Relaxed structures: Fe2Co

Films of Fe2Co with (001) faces were cut to different thicknesses. Each has the bulk's composition, and bare surfaces. Indices refer to the conventional cell of the ordered crystal (Fmmm). On the cubic axes of the simpler crystal in which Fe and Co aren't told apart, (001) is of the type {110}. The in-plane lattice was held at the bulk's, and all atoms relaxed.

The (001) surface of Fe2Co (Fmmm), 6.0 Å film, spin-polarized, relaxed in PBE (VASP):
3
Lattice="2.4651 0.0007 0 -0.8379 2.3183 0 0 0 16.995" pbc="T T F"
Fe 0 0 6.528
Co 0.814 1.16 8.497
Fe 0 0 10.467

The (001) surface of Fe2Co (Fmmm), 18.1 Å film, spin-polarized, relaxed in PBE (VASP):
9
Lattice="2.4651 0.0007 0 -0.8379 2.3183 0 0 0 29.0468" pbc="T T F"
Fe 0 0 6.532
Co 0.814 1.16 8.49
Fe 0 0 10.498
Fe 0.814 1.16 12.523
Co 0 0 14.523
Fe 0.814 1.16 16.524
Fe 0 0 18.549
Co 0.814 1.16 20.557
Fe 0 0 22.515
